Relaxed structures from a DFT study of Rh on Zn's site in ZnInGaO4 (R3m)

They can include metastable forms and reference structures, such as a clean host or a free molecule. Learned potentials proposed many of the starting structures, and made any amorphous part.

A periodic cell (Ga9In9O36RhZn8, charge +1, atomic moments summing to 1.9 μB), relaxed in r2SCAN:
63
Lattice="-4.966 -8.6013 0 4.966 -8.6013 0 -1.6553 -4.7785 8.5883" pbc="T T T"
Rh 0.004 -17.203 0.153
O -0.013 -15.186 0.54
O -3.215 -9.613 0.545
O 3.214 -9.599 0.54
O 1.648 -6.686 0.542
O -1.659 -12.416 0.56
O 1.642 -12.417 0.561
O -0.009 -9.559 0.56
O -1.657 -6.69 0.561
O -0.001 -3.825 0.561
O 0.008 -17.207 2.236
Ga 0 -15.242 2.541
O -1.659 -14.334 2.503
O 1.66 -14.331 2.499
Ga -1.653 -12.422 2.523
Ga 1.654 -12.423 2.534
O -3.317 -11.479 2.528
O 0.006 -11.471 2.517
O 3.31 -11.475 2.5
Ga -3.262 -9.585 2.547
Ga 0 -9.559 2.523
Ga 3.269 -9.581 2.541
O -1.649 -8.59 2.529
O 1.652 -8.598 2.503
Ga -1.649 -6.68 2.538
Ga 1.652 -6.687 2.519
O 0.003 -5.736 2.504
Ga -0.005 -3.834 2.538
O -1.607 -18.135 4.453
O -3.311 -15.291 4.467
O 0.003 -15.345 4.452
O -4.993 -12.436 4.496
O -1.653 -12.426 4.469
O 1.68 -12.439 4.497
O 0.002 -9.558 4.468
O -3.36 -9.529 4.456
O -1.659 -6.66 4.496
In -1.662 -14.339 5.524
In -3.315 -11.468 5.527
In -0.005 -11.465 5.535
In -1.658 -8.597 5.527
In 1.655 -8.592 5.525
In -0.003 -17.199 5.616
In 1.649 -14.344 5.565
In 3.315 -11.46 5.565
In 0.01 -5.74 5.566
O -1.669 -16.239 6.611
O -3.308 -13.371 6.597
O -0.01 -13.387 6.588
O -4.963 -10.517 6.616
O -1.671 -10.503 6.589
O 1.658 -10.499 6.588
O -0.006 -7.651 6.598
O -3.304 -7.645 6.617
O -1.655 -4.78 6.714
Zn -3.266 -13.351 8.548
Zn -0.004 -7.701 8.549
Zn -1.663 -16.244 8.58
Zn -0.057 -13.357 8.55
Zn -4.927 -10.483 8.576
Zn -1.665 -10.51 8.561
Zn 1.606 -10.475 8.55
Zn -3.317 -7.695 8.577

A periodic cell (Ga9In9O36RhZn8, charge +3), relaxed in r2SCAN:
63
Lattice="-4.966 -8.6013 0 4.966 -8.6013 0 -1.6553 -4.7785 8.5883" pbc="T T T"
Zn 0.001 -11.464 0.003
Zn -3.203 -5.683 0.021
Zn -1.643 -2.982 0.02
Rh 0.013 -17.205 0.197
O -0.017 -15.373 0.47
O -3.362 -9.522 0.487
O 3.377 -9.495 0.47
O -1.645 -12.409 0.57
O 1.638 -12.411 0.576
O -0.004 -9.566 0.57
O -1.63 -6.698 0.575
O 1.653 -6.683 0.553
O 0.023 -3.834 0.575
O 0.012 -17.206 2.277
O -1.613 -14.346 2.425
O 1.629 -14.35 2.415
O 3.314 -11.431 2.414
O 1.689 -8.622 2.423
Ga -1.642 -12.417 2.545
O -3.306 -11.434 2.465
Ga 0.006 -9.561 2.546
O -1.677 -8.612 2.465
Ga 1.664 -6.688 2.522
O 0.006 -5.731 2.534
Ga 0.003 -15.254 2.647
Ga 1.654 -12.418 2.555
O 0.012 -11.468 2.552
Ga 3.282 -9.572 2.645
Ga -1.647 -6.685 2.555
Ga 0.006 -3.822 2.555
Ga -3.268 -9.575 2.665
O -1.603 -18.132 4.51
O -3.277 -15.306 4.452
O 0.008 -15.346 4.512
O 1.719 -12.457 4.503
O -5.001 -12.409 4.503
O -1.679 -12.442 4.474
O -3.36 -9.523 4.531
O 0.008 -9.52 4.475
O -1.682 -6.659 4.504
In -0.003 -11.462 5.51
In 0.027 -5.743 5.516
In -1.666 -14.336 5.567
In 1.644 -14.344 5.604
In -3.314 -11.474 5.582
In 3.316 -11.447 5.603
In -1.649 -8.589 5.583
In 1.655 -8.584 5.568
In -0.003 -17.198 5.693
O -1.674 -16.23 6.637
O -3.332 -13.387 6.619
O -0.002 -13.371 6.607
O -1.653 -10.509 6.599
O 1.651 -10.508 6.608
O 0 -7.614 6.619
O -4.97 -10.53 6.671
O -3.295 -7.626 6.67
O -1.646 -4.781 6.796
Zn -0.104 -13.321 8.549
Zn 1.558 -10.445 8.55
Zn -3.219 -13.333 8.554
Zn -1.65 -10.512 8.564
Zn 0.01 -7.743 8.556

A periodic cell (Ga9In9O36RhZn8, charge -1), relaxed in r2SCAN:
63
Lattice="-4.966 -8.6013 0 4.966 -8.6013 0 -1.6553 -4.7785 8.5883" pbc="T T T"
Rh 4.592 -8.385 0.168
O -1.653 -12.457 0.53
O -3.199 -9.623 0.549
O 0.029 -9.545 0.53
O 0.182 -15.022 0.565
O 1.668 -12.432 0.552
O 3.171 -9.851 0.564
O -1.601 -6.693 0.56
O 1.654 -6.689 0.555
O 0.028 -3.87 0.561
O -0.103 -17.142 2.267
Ga -3.318 -9.553 2.431
Ga 0.035 -15.21 2.504
O -1.65 -14.329 2.513
Ga -1.66 -12.421 2.486
Ga 1.662 -12.428 2.516
O -3.326 -11.49 2.54
O 0.003 -11.47 2.469
Ga -0.004 -9.554 2.486
Ga 3.259 -9.627 2.502
O -1.644 -8.576 2.54
O 1.652 -8.608 2.51
Ga -1.622 -6.678 2.54
Ga 1.674 -6.7 2.521
O 0.026 -5.749 2.52
Ga 0.007 -3.857 2.54
O 1.719 -14.316 2.595
O 3.326 -11.533 2.596
O -1.641 -18.151 4.438
O 0.001 -15.308 4.44
O -1.649 -12.415 4.447
O -0.004 -9.567 4.446
O -3.376 -9.518 4.367
O -3.324 -15.284 4.482
O -4.984 -12.464 4.508
O 1.61 -12.398 4.478
O -1.63 -6.654 4.508
In -0.017 -17.194 5.53
In -1.674 -14.334 5.524
In 1.64 -14.319 5.547
In -3.319 -11.458 5.463
In 3.289 -11.462 5.546
In -1.667 -8.6 5.462
In 1.646 -8.586 5.523
In -0.015 -11.46 5.557
In -0.033 -5.715 5.666
O -4.942 -10.497 6.548
O -3.311 -7.674 6.547
O -1.657 -16.246 6.599
O -0.043 -13.389 6.582
O -3.306 -13.349 6.593
O -1.695 -10.489 6.563
O 1.642 -10.47 6.582
O -0.023 -7.665 6.593
O -1.764 -4.714 6.651
Zn -4.808 -10.471 8.495
Zn -1.614 -10.538 8.546
Zn -3.269 -7.804 8.494
Zn -1.65 -16.252 8.581
Zn -3.297 -13.378 8.561
Zn 0.081 -13.384 8.559
Zn 1.699 -10.582 8.557
Zn 0.003 -7.66 8.561

A periodic cell (Ga9In9O36RhZn8, atomic moments summing to 0.9 μB), relaxed in r2SCAN:
63
Lattice="-4.966 -8.6013 0 4.966 -8.6013 0 -1.6553 -4.7785 8.5883" pbc="T T T"
Rh 4.762 -8.478 0.161
O 0.118 -15.045 0.545
O -1.669 -12.41 0.546
O 3.162 -9.783 0.546
O -3.262 -9.588 0.539
O -0.021 -9.554 0.545
O 1.697 -6.714 0.531
O 1.656 -12.425 0.557
O -1.616 -6.69 0.553
O 0.018 -3.86 0.554
O -0.076 -17.156 2.248
Ga 0.029 -15.211 2.514
O -1.652 -14.325 2.493
Ga -1.657 -12.414 2.506
Ga 1.661 -12.426 2.52
O -3.322 -11.474 2.527
O 0.005 -11.471 2.484
Ga -3.314 -9.556 2.474
Ga -0.01 -9.56 2.505
Ga 3.258 -9.62 2.512
O -1.657 -8.588 2.526
O 1.649 -8.609 2.491
Ga -1.625 -6.682 2.529
Ga 1.677 -6.702 2.517
O 0.033 -5.754 2.484
Ga 0.009 -3.854 2.529
O 1.707 -14.323 2.563
O 3.326 -11.518 2.565
O -1.633 -18.143 4.441
O -0.002 -15.318 4.441
O -3.372 -9.521 4.403
O -3.315 -15.289 4.473
O -4.978 -12.461 4.491
O -1.649 -12.422 4.456
O 1.637 -12.414 4.482
O 0 -9.564 4.455
O -1.631 -6.66 4.491
In -1.666 -14.336 5.527
In 1.652 -14.33 5.542
In -3.316 -11.465 5.485
In -0.005 -11.466 5.549
In 3.304 -11.468 5.54
In -1.661 -8.597 5.485
In 1.65 -8.592 5.527
In -0.016 -17.193 5.56
In -0.016 -5.726 5.622
O -1.664 -16.242 6.606
O -3.304 -13.361 6.593
O -0.023 -13.39 6.587
O -4.947 -10.504 6.563
O -1.679 -10.498 6.572
O 1.653 -10.487 6.586
O -3.308 -7.667 6.563
O -0.012 -7.661 6.594
O -1.72 -4.74 6.671
Zn -4.842 -10.466 8.515
Zn -3.29 -7.777 8.515
Zn -3.294 -19.09 8.554
Zn -1.654 -16.249 8.584
Zn -3.313 -13.367 8.554
Zn -0.01 -13.409 8.557
Zn -1.609 -10.542 8.553
Zn -0.014 -7.654 8.555

A periodic cell (Ga9In9O36RhZn8, charge +2, atomic moments summing to 0.9 μB), relaxed in r2SCAN:
63
Lattice="-4.966 -8.6013 0 4.966 -8.6013 0 -1.6553 -4.7785 8.5883" pbc="T T T"
Rh -0.061 -17.16 0.184
O 0.069 -15.237 0.502
O -0.029 -9.563 0.55
O 3.314 -9.645 0.503
O -3.393 -9.522 0.508
O 1.684 -6.707 0.537
O -1.667 -12.396 0.55
O 1.639 -12.412 0.568
O -1.631 -6.691 0.561
O 0.01 -3.851 0.563
O -0.038 -17.176 2.256
O -1.628 -14.331 2.436
O 1.668 -8.628 2.432
O 1.667 -14.331 2.482
Ga -1.653 -12.411 2.521
Ga 1.654 -12.422 2.547
O 0.006 -11.472 2.52
O 3.315 -11.48 2.486
O -3.319 -11.444 2.472
Ga -0.01 -9.566 2.52
O -1.683 -8.608 2.468
Ga -1.639 -6.683 2.538
Ga 1.675 -6.701 2.513
O 0.022 -5.749 2.507
Ga 0.002 -3.843 2.54
Ga 0.017 -15.225 2.586
Ga -3.304 -9.563 2.59
Ga 3.266 -9.603 2.586
O -1.617 -18.137 4.474
O -3.288 -15.304 4.451
O 0.002 -15.333 4.474
O -4.991 -12.434 4.495
O -1.673 -12.435 4.46
O 1.685 -12.442 4.503
O -3.367 -9.525 4.474
O 0 -9.535 4.458
O -1.662 -6.663 4.494
In -1.668 -14.336 5.548
In -3.315 -11.472 5.546
In -0.005 -11.465 5.524
In -1.656 -8.595 5.544
In 1.651 -8.589 5.545
In 0.012 -5.741 5.545
In -0.01 -17.195 5.63
In 1.645 -14.342 5.575
In 3.312 -11.455 5.573
O -1.671 -16.237 6.617
O -3.329 -13.383 6.61
O -0.01 -13.384 6.602
O -4.961 -10.518 6.62
O -1.662 -10.507 6.588
O 1.653 -10.499 6.598
O -3.303 -7.645 6.621
O -0.007 -7.629 6.607
O -1.679 -4.761 6.76
Zn -1.659 -16.247 8.579
Zn -0.066 -13.375 8.557
Zn -3.278 -13.344 8.557
Zn -4.859 -10.457 8.568
Zn -1.628 -10.533 8.561
Zn 1.614 -10.455 8.552
Zn -3.303 -7.765 8.569
Zn -0.021 -7.702 8.553

A periodic cell (Ga25In25O100RhZn24, charge +1, atomic moments summing to 1.9 μB), relaxed in r2SCAN:
175
Lattice="-8.2766 -4.7785 8.5883 0 9.557 8.5883 -8.2766 4.7785 -8.5883" pbc="T T T"
Rh -8.272 4.776 -8.438
O -8.273 4.777 -6.355
Ga -9.979 3.795 -6.048
Ga -6.571 3.793 -6.046
Ga -8.276 6.745 -6.048
O -9.886 3.849 -4.139
O -6.666 3.848 -4.137
O -8.276 6.637 -4.139
In -3.312 1.912 -3.05
In -13.241 1.913 -3.05
In -9.928 1.91 -3.041
In -6.624 1.909 -3.041
In -11.586 4.781 -3.041
In -8.276 4.778 -2.975
In -4.966 4.782 -3.041
In -9.934 7.643 -3.041
In -6.618 7.643 -3.041
In -8.277 10.51 -3.05
O -11.575 2.873 -1.989
O -8.276 2.86 -1.972
O -4.976 2.873 -1.989
O -9.937 5.737 -1.972
O -6.616 5.737 -1.972
O -8.276 8.588 -1.989
Zn -13.173 0.018 -0.03
Zn -3.377 0.018 -0.027
Zn -14.847 2.915 -0.026
Zn -11.575 2.873 -0.015
Zn -8.275 2.863 0.001
Zn -4.976 2.873 -0.014
Zn -1.705 2.916 -0.028
Zn -9.935 5.736 0.001
Zn -6.617 5.736 0.001
Zn -8.276 8.587 -0.014
Zn -9.948 11.4 -0.025
Zn -6.602 11.398 -0.03
O -13.24 1.91 0.554
O -9.933 1.906 0.555
O -6.618 1.907 0.555
O -3.311 1.911 0.553
O -11.592 4.779 0.555
O -8.276 4.778 0.55
O -4.96 4.778 0.555
O -9.934 7.649 0.555
O -6.617 7.649 0.555
O -8.274 10.51 0.554
Ga -11.572 -0.96 2.528
Ga -8.275 -0.957 2.529
Ga -4.979 -0.961 2.528
O -13.231 -0.001 2.502
O -9.926 0.001 2.515
O -6.623 0.001 2.513
O -3.32 -0.001 2.501
Ga -13.237 1.913 2.529
Ga -9.93 1.912 2.527
Ga -6.621 1.912 2.527
Ga -3.314 1.913 2.53
O -14.892 2.875 2.496
O -11.587 2.865 2.503
O -8.275 2.866 2.506
O -4.962 2.865 2.505
O -1.659 2.876 2.501
Ga -14.893 4.792 2.528
Ga -11.585 4.777 2.527
Ga -8.276 4.778 2.526
Ga -4.966 4.777 2.527
Ga -1.658 4.792 2.528
O -13.237 5.735 2.514
O -9.93 5.733 2.506
O -6.62 5.733 2.506
O -3.313 5.735 2.513
Ga -13.242 7.645 2.528
Ga -9.93 7.644 2.527
Ga -6.621 7.643 2.527
Ga -3.308 7.645 2.529
O -11.586 8.596 2.514
O -8.275 8.602 2.504
O -4.964 8.596 2.515
Ga -11.597 10.502 2.528
Ga -8.275 10.506 2.529
Ga -4.954 10.502 2.528
O -9.936 11.459 2.496
O -6.614 11.458 2.502
O -11.592 -0.955 4.477
O -8.275 -0.957 4.483
O -4.96 -0.955 4.477
O -13.247 1.909 4.475
O -9.933 1.914 4.477
O -6.619 1.914 4.478
O -3.306 1.909 4.476
O -14.9 4.773 4.476
O -11.585 4.775 4.477
O -8.276 4.778 4.477
O -4.967 4.775 4.478
O -1.653 4.773 4.477
O -13.242 7.645 4.481
O -9.928 7.645 4.477
O -6.624 7.645 4.477
O -3.309 7.645 4.483
O -11.583 10.517 4.476
O -8.277 10.517 4.475
O -4.969 10.516 4.477
In -9.931 0.007 5.545
In -6.62 0.006 5.547
In -13.235 5.73 5.544
In -3.316 5.73 5.547
In -11.58 8.596 5.544
In -4.972 8.597 5.545
In -8.274 -2.857 5.568
In -11.583 2.868 5.554
In -8.277 2.87 5.553
In -4.968 2.868 5.554
In -9.928 5.732 5.553
In -6.624 5.733 5.553
In -14.887 8.595 5.564
In -8.276 8.596 5.554
In -1.663 8.594 5.569
O -9.94 -1.911 6.607
O -6.612 -1.91 6.608
O -11.59 0.954 6.609
O -8.275 0.954 6.611
O -4.962 0.953 6.61
O -13.245 3.821 6.609
O -9.932 3.823 6.614
O -6.621 3.822 6.613
O -3.307 3.821 6.61
O -14.899 6.682 6.607
O -11.588 6.69 6.611
O -8.277 6.69 6.614
O -4.964 6.69 6.611
O -1.652 6.681 6.608
O -13.236 9.562 6.607
O -9.932 9.56 6.609
O -6.621 9.56 6.609
O -3.315 9.563 6.608
Zn -11.59 0.967 8.578
Zn -8.276 0.972 8.577
Zn -4.961 0.968 8.578
Zn -13.232 3.812 8.578
Zn -9.927 3.825 8.581
Zn -6.625 3.825 8.58
Zn -3.319 3.812 8.579
Zn -11.571 6.681 8.578
Zn -8.276 6.685 8.581
Zn -4.98 6.681 8.577
Zn -9.918 9.553 8.578
Zn -6.632 9.554 8.578
O -8.277 -2.759 9.129
O -9.93 0.02 9.149
O -6.62 0.021 9.149
O -11.58 2.869 9.15
O -4.972 2.871 9.149
O -13.223 5.722 9.149
O -3.328 5.723 9.149
O -14.8 8.544 9.129
O -1.749 8.547 9.13
O -11.568 8.59 9.149
O -8.275 8.594 9.15
O -4.982 8.59 9.149
O -8.276 2.873 9.154
O -9.925 5.73 9.155
O -6.626 5.73 9.154
O -8.275 0.965 11.113
Ga -8.276 2.876 11.122
O -9.931 3.822 11.111
O -6.619 3.821 11.111
Ga -9.923 5.729 11.122
Ga -6.629 5.729 11.122
O -11.577 6.684 11.113
O -8.275 6.69 11.111
O -4.973 6.684 11.113
O -8.276 2.893 13.089
O -9.908 5.72 13.09
O -6.644 5.721 13.089
O -8.273 4.777 15.31

A periodic cell (Ga25In25O100RhZn24, charge +3), relaxed in r2SCAN:
175
Lattice="-8.2766 -4.7785 8.5883 0 9.557 8.5883 -8.2766 4.7785 -8.5883" pbc="T T T"
Rh -8.274 4.774 -8.433
O -8.275 4.775 -6.339
Ga -9.963 3.805 -5.946
Ga -6.589 3.805 -5.944
Ga -8.277 6.722 -5.945
O -9.878 3.853 -4.081
O -6.676 3.854 -4.078
O -8.276 6.627 -4.08
In -13.234 1.918 -3.074
In -3.322 1.917 -3.073
In -8.279 10.501 -3.074
In -9.926 1.903 -2.996
In -6.628 1.902 -2.999
In -11.593 4.789 -2.999
In -4.961 4.789 -2.999
In -9.944 7.644 -2.998
In -6.611 7.644 -2.996
In -8.277 4.778 -2.88
O -11.587 2.868 -1.982
O -4.968 2.868 -1.981
O -8.278 8.6 -1.982
O -8.277 2.845 -1.94
O -9.951 5.744 -1.941
O -6.603 5.745 -1.94
Zn -13.113 0.045 -0.065
Zn -3.442 0.053 -0.058
Zn -14.787 2.951 -0.051
Zn -1.767 2.952 -0.057
Zn -9.95 11.329 -0.051
Zn -6.594 11.335 -0.063
Zn -11.558 2.884 -0.006
Zn -8.277 2.856 0.038
Zn -4.999 2.886 -0.006
Zn -9.942 5.74 0.037
Zn -6.612 5.74 0.038
Zn -8.276 8.568 -0.006
O -13.242 1.903 0.538
O -3.311 1.91 0.54
O -8.277 4.779 0.547
O -8.269 10.518 0.537
O -9.941 1.891 0.552
O -6.613 1.891 0.553
O -11.61 4.781 0.551
O -4.945 4.781 0.553
O -9.945 7.664 0.551
O -6.609 7.664 0.552
O -13.276 -0.026 2.421
O -3.276 -0.026 2.414
O -14.939 2.846 2.402
O -1.615 2.847 2.412
O -9.935 11.514 2.401
O -6.616 11.512 2.419
Ga -11.58 -0.968 2.523
Ga -8.277 -0.96 2.524
Ga -4.974 -0.968 2.522
O -9.937 -0.009 2.503
O -6.616 -0.009 2.503
Ga -13.247 1.907 2.521
Ga -9.935 1.907 2.522
Ga -6.619 1.907 2.523
Ga -3.306 1.908 2.522
O -11.602 2.858 2.49
O -8.277 2.862 2.485
O -4.952 2.858 2.493
Ga -14.905 4.79 2.52
Ga -11.592 4.778 2.521
Ga -8.277 4.778 2.523
Ga -4.961 4.778 2.522
Ga -1.649 4.79 2.522
O -13.252 5.732 2.503
O -9.936 5.736 2.484
O -6.617 5.736 2.485
O -3.3 5.733 2.504
Ga -13.246 7.647 2.521
Ga -9.934 7.65 2.521
Ga -3.307 7.648 2.523
Ga -6.619 7.65 2.521
O -11.591 8.61 2.503
O -8.277 8.619 2.489
O -4.961 8.61 2.504
Ga -11.601 10.512 2.52
Ga -8.275 10.519 2.521
Ga -4.952 10.512 2.522
O -11.62 -0.938 4.465
O -8.277 -0.944 4.475
O -4.933 -0.937 4.463
O -13.278 1.895 4.453
O -9.939 1.918 4.462
O -6.618 1.917 4.463
O -3.277 1.892 4.452
O -14.902 4.737 4.461
O -1.655 4.739 4.463
O -11.585 4.771 4.462
O -8.278 4.779 4.461
O -4.969 4.772 4.463
O -13.232 7.639 4.47
O -9.924 7.647 4.461
O -6.631 7.648 4.461
O -3.321 7.64 4.474
O -11.554 10.536 4.46
O -4.999 10.533 4.464
O -8.28 10.552 4.452
In -8.276 -2.836 5.542
In -9.936 0.018 5.525
In -6.619 0.017 5.527
In -11.584 2.869 5.534
In -8.279 2.875 5.537
In -4.971 2.869 5.532
In -13.229 5.723 5.521
In -9.926 5.73 5.538
In -6.63 5.731 5.537
In -3.324 5.723 5.526
In -14.873 8.586 5.53
In -11.571 8.595 5.52
In -8.278 8.597 5.533
In -4.984 8.595 5.523
In -1.683 8.585 5.542
O -9.941 -1.906 6.596
O -6.612 -1.906 6.6
O -11.582 0.965 6.606
O -8.278 0.959 6.592
O -4.973 0.965 6.606
O -13.233 3.826 6.605
O -9.934 3.823 6.599
O -6.622 3.823 6.597
O -3.323 3.823 6.605
O -14.897 6.681 6.59
O -11.587 6.69 6.591
O -8.278 6.692 6.599
O -4.969 6.689 6.592
O -1.656 6.678 6.599
O -9.93 9.546 6.605
O -6.627 9.547 6.605
O -13.234 9.561 6.589
O -3.321 9.561 6.594
Zn -11.549 6.668 8.549
Zn -11.586 0.984 8.576
Zn -8.277 0.999 8.551
Zn -4.969 0.983 8.574
Zn -13.219 3.812 8.575
Zn -9.924 3.828 8.561
Zn -6.631 3.828 8.557
Zn -3.337 3.809 8.574
Zn -8.277 6.68 8.561
Zn -5.004 6.668 8.55
Zn -9.911 9.542 8.575
Zn -6.646 9.541 8.575
O -8.283 -2.95 9.016
O -14.957 8.64 9.019
O -1.594 8.648 9.016
O -9.914 0.014 9.138
O -6.64 0.016 9.137
O -11.572 2.877 9.148
O -4.986 2.877 9.148
O -13.219 5.744 9.139
O -3.335 5.741 9.136
O -11.585 8.577 9.138
O -8.279 8.583 9.147
O -4.971 8.578 9.137
O -8.276 2.88 9.15
O -9.922 5.729 9.15
O -6.633 5.727 9.15
O -8.276 0.974 11.123
Ga -8.277 2.881 11.115
O -9.929 3.825 11.121
O -6.624 3.824 11.127
Ga -9.92 5.727 11.117
Ga -6.634 5.727 11.115
O -11.571 6.681 11.124
O -8.277 6.687 11.121
O -4.982 6.681 11.122
O -8.28 2.897 13.1
O -9.905 5.718 13.103
O -6.65 5.721 13.1
O -8.275 4.777 15.357

A periodic cell (Ga25In25O100RhZn24, atomic moments summing to 1 μB), relaxed in r2SCAN:
175
Lattice="-8.2766 -4.7785 8.5883 0 9.557 8.5883 -8.2766 4.7785 -8.5883" pbc="T T T"
O -8.347 4.824 -6.339
Ga -9.981 3.753 -6.084
Ga -6.61 3.814 -6.108
Ga -8.243 6.772 -6.083
O -9.89 3.825 -4.155
O -6.673 3.852 -4.172
O -8.258 6.654 -4.154
In -13.237 1.907 -3.058
In -9.925 1.9 -3.058
In -6.624 1.912 -3.068
In -11.573 4.771 -3.062
In -4.968 4.779 -3.068
In -9.918 7.637 -3.062
In -6.609 7.645 -3.058
In -8.27 10.51 -3.058
In -3.31 1.911 -3.048
In -8.272 4.776 -3.018
O -11.565 2.87 -1.997
O -8.27 2.861 -1.988
O -4.982 2.876 -2.003
O -9.923 5.729 -1.988
O -6.613 5.731 -1.988
O -8.269 8.58 -1.997
Zn -14.766 2.951 -0.051
Zn -9.937 11.312 -0.051
Zn -13.236 0.007 -0.009
Zn -11.545 2.869 -0.023
Zn -8.253 2.857 -0.015
Zn -4.945 2.854 -0.027
Zn -9.916 5.724 -0.013
Zn -6.601 5.718 -0.015
Zn -13.208 5.755 -0.016
Zn -11.588 8.562 -0.016
Zn -8.258 8.56 -0.023
Zn -6.625 11.451 -0.009
Rh -0.183 0.117 0.161
O -6.601 1.904 0.549
O -3.284 1.894 0.539
O -8.262 4.77 0.548
O -4.949 4.764 0.549
O -13.195 1.92 0.553
O -9.907 1.906 0.552
O -11.572 4.776 0.553
O -9.923 7.632 0.554
O -6.604 7.625 0.553
O -8.261 10.463 0.554
Ga -11.583 -0.955 2.521
Ga -8.276 -0.959 2.527
Ga -4.972 -0.964 2.516
O -13.234 0.011 2.513
O -9.927 0.001 2.509
O -6.621 -0.002 2.508
O -3.315 -0.01 2.492
Ga -13.215 1.919 2.524
Ga -9.916 1.91 2.526
Ga -6.608 1.908 2.521
Ga -3.293 1.901 2.513
O -14.842 2.899 2.545
O -11.561 2.871 2.51
O -8.26 2.862 2.505
O -4.947 2.856 2.494
O -1.651 2.878 2.494
Ga -14.874 4.801 2.524
Ga -11.572 4.778 2.53
Ga -8.265 4.771 2.526
Ga -4.956 4.768 2.522
Ga -1.652 4.789 2.517
O -13.215 5.742 2.523
O -9.916 5.724 2.508
O -6.609 5.721 2.505
O -3.31 5.735 2.509
Ga -13.244 7.647 2.537
Ga -9.924 7.632 2.53
Ga -6.612 7.631 2.527
Ga -3.308 7.646 2.527
O -11.58 8.574 2.523
O -8.268 8.574 2.511
O -4.965 8.595 2.511
Ga -11.595 10.481 2.524
Ga -8.27 10.482 2.525
Ga -4.965 10.507 2.522
O -9.931 11.404 2.546
O -6.627 11.452 2.515
O -11.588 -0.955 4.47
O -8.273 -0.957 4.478
O -4.952 -0.958 4.463
O -13.222 1.912 4.477
O -9.919 1.913 4.478
O -6.607 1.913 4.472
O -3.294 1.901 4.463
O -14.892 4.789 4.478
O -11.58 4.779 4.482
O -8.268 4.773 4.478
O -4.96 4.765 4.472
O -1.647 4.768 4.464
O -9.93 7.638 4.482
O -6.616 7.633 4.479
O -3.307 7.644 4.479
O -13.262 7.657 4.493
O -11.594 10.502 4.478
O -8.268 10.493 4.477
O -4.966 10.512 4.471
In -9.929 0.005 5.545
In -6.61 0.006 5.535
In -4.953 2.859 5.546
In -3.31 5.721 5.535
In -4.969 8.596 5.547
In -8.283 -2.861 5.57
In -11.575 2.869 5.555
In -8.265 2.865 5.553
In -13.241 5.741 5.551
In -9.925 5.73 5.555
In -6.613 5.725 5.553
In -14.92 8.614 5.614
In -11.592 8.596 5.551
In -8.273 8.589 5.555
In -1.662 8.604 5.573
O -9.945 -1.899 6.603
O -6.593 -1.897 6.585
O -4.942 0.948 6.6
O -11.59 0.953 6.603
O -8.264 0.952 6.608
O -13.241 3.822 6.606
O -9.922 3.82 6.614
O -6.608 3.815 6.611
O -3.293 3.806 6.601
O -14.906 6.684 6.615
O -11.585 6.688 6.613
O -8.27 6.681 6.614
O -4.956 6.68 6.608
O -1.653 6.658 6.585
O -13.242 9.566 6.616
O -9.932 9.555 6.606
O -6.62 9.56 6.603
O -3.326 9.561 6.606
Zn -9.917 -1.888 8.565
Zn -11.584 0.962 8.571
Zn -8.263 0.962 8.578
Zn -13.236 3.82 8.575
Zn -9.928 3.824 8.582
Zn -6.622 3.823 8.58
Zn -11.588 6.69 8.582
Zn -8.276 6.686 8.582
Zn -4.965 6.675 8.579
Zn -3.313 9.527 8.569
Zn -9.927 9.552 8.575
Zn -6.623 9.551 8.571
O -8.156 -2.616 9.132
O -9.928 0.022 9.141
O -6.586 0.059 9.149
O -11.582 2.868 9.145
O -8.276 2.871 9.148
O -13.236 5.723 9.145
O -9.932 5.734 9.147
O -6.624 5.732 9.148
O -3.343 5.675 9.149
O -1.794 8.37 9.133
O -14.829 8.554 9.144
O -11.577 8.601 9.144
O -8.275 8.597 9.145
O -4.979 8.588 9.14
O -4.97 2.87 9.151
O -8.267 0.963 11.108
Ga -8.273 2.875 11.121
O -9.93 3.822 11.1
O -6.619 3.821 11.092
Ga -9.931 5.734 11.117
Ga -6.626 5.728 11.121
O -11.587 6.69 11.096
O -8.275 6.689 11.1
O -4.967 6.678 11.108
O -8.276 2.891 13.083
O -9.932 5.734 13.068
O -6.641 5.722 13.082
O -8.337 4.817 15.263
